Computed properties of CsRbKCrF6 (F-43m)

CsRbKCrF6 was built from Cs2KCrF6 (Fm-3m) by replacing 50% of the Cs by Rb in an ordered pattern.

How was it computed?
The geometry is from PBEsol (VASP, 520 eV cutoff) under symmetry constraints. Single-point runs followed with the hybrid HSE06 (VASP).

Computing times, on virtual CPUs of a shared server
Method | k-points | One run
PBEsol (VASP) | 5×5×5 | 4.9 min on 1 CPU
r2SCAN (VASP) | 5×5×5 | 2.6 min on 6 CPUs
HSE06 (VASP) | 3×3×3 | 4.7 min on 8 CPUs
One run is the wall time to compute the 10-atom cell from scratch, at fixed geometry with those k-points, plus any analysis of its bands, orbitals and charges, which differs between methods.

The HSE06 k-mesh misses a band edge, which was reached by a step of 0.12 eV along the PBEsol bands. Bulk CsRbKCrF6 was computed with parallel spins. At its relaxed geometry under PBEsol, one antiparallel start ends within 15 meV per magnetic atom, so the true order is left open.

Where are the atoms?
data_CsRbKCrF6
_symmetry_space_group_name_H-M 'F-43m'
_symmetry_Int_Tables_number 216
_cell_length_a 8.869
_cell_length_b 8.869
_cell_length_c 8.869
_cell_angle_alpha 90
_cell_angle_beta 90
_cell_angle_gamma 90
loop_
_atom_site_label
_atom_site_fract_x
_atom_site_fract_y
_atom_site_fract_z
F1 0 0 0.2158
K1 0 0 0.5
Cr1 0 0 0
Rb1 0.25 0.25 0.75
Cs1 0.25 0.25 0.25

What does the calculation predict?
Property | Method and value
Band gap (eV) | PBEsol gives 2.35, HSE06 gives 6.00
Formation energy (eV/atom) | PBEsol gives −2.832
Spin moment per atom (μB) | PBEsol gives 0.30, HSE06 gives 0.30
Volume per atom (Å³) | PBEsol gives 17.44

In PBEsol the valence edge is mainly Cr d; the conduction edge is mainly Cr d. The machine-learned potential MACE-MPA-0 disagrees on the volume per atom, giving 19.20 Å³.

What is known of its stability?
At 0 K, PBEsol finds no imaginary vibration at the zone centre, though local-orbital PBEsol+U in the program SIESTA finds it unstable, with imaginary vibration at the zone centre (down to 56i cm⁻¹).